Cubic CaLaZnIn from first principles

The starting structure is a calculated one from the Alexandria database (agm001370795).

Method
Structure relaxed by r2SCAN in our DFT code. Also run on that structure: the hybrid HSE06 (our DFT code). Relaxed separately: PBEsol (our DFT code) and the machine-learned potential PET-OMAD-S.

Computing times, on virtual CPUs of a shared AMD EPYC server
Method | k-points | One run
r2SCAN (our DFT code) | 8×8×8 | 22 s on 1 CPU
r2SCAN (VASP) | 8×8×8 | not given
PBEsol (our DFT code) | 8×8×8 | 15 s on 1 CPU
r2SCAN+SOC (our DFT code) | 8×8×8 | 59 s on 1 CPU
HSE06 (our DFT code) | 8×8×8 | 96 s on 6 CPUs
HISS (our DFT code) | 8×8×8 | 51 s on 6 CPUs
PET-OMAD-S | n/a | under 1 s on 1 CPU
One run is the wall time to compute the 4-atom cell from scratch, at fixed geometry with those k-points, plus any analysis of its bands, orbitals and charges, which differs between methods.

The Fermi velocity is from interpolated bands, which at times puts it 10 to 20% too low. HSE06 tends to make a metal's bands too wide and its moments too large, so a GGA is often nearer to measurement. The density of states is a broadened average over interpolated bands, and can be 20% or more from the value at the Fermi level itself.

Structure
The crystal is cubic (F-43m). Its primitive cell in POSCAR format:
CaLaZnIn
1.0
0 3.8231 3.8231
3.8231 0 3.8231
3.8231 3.8231 0
Ca Zn In La
1 1 1 1
Direct
0 0 0
0.75 0.75 0.75
0.25 0.25 0.25
0.5 0.5 0.5

Properties
Formation energy (eV/atom): r2SCAN gives −0.483, PBEsol gives −0.403, PET-OMAD-S gives −0.427
Volume per atom (Å³): r2SCAN gives 27.94, PBEsol gives 26.81, PET-OMAD-S gives 26.63
Bulk modulus (GPa): PBEsol gives 47, PET-OMAD-S gives 46
Density of states at E_F (states/eV per atom): r2SCAN gives 0.46, HSE06 gives 0.37, PBEsol gives 0.55
Shear modulus (GPa): PBEsol gives 28, PET-OMAD-S gives 20
Debye temperature from elasticity (K): PBEsol gives 246, PET-OMAD-S gives 211
Highest phonon at Γ (cm⁻¹): PBEsol gives 166, PET-OMAD-S gives 164
Mean Fermi velocity (10⁵ m/s): r2SCAN gives 4.9, HSE06 gives 5.9, PBEsol gives 4.4

It has no band gap in r2SCAN. It has none in HSE06 or HISS either.

Stability
At 0 K, PBEsol finds no imaginary vibration at the zone centre.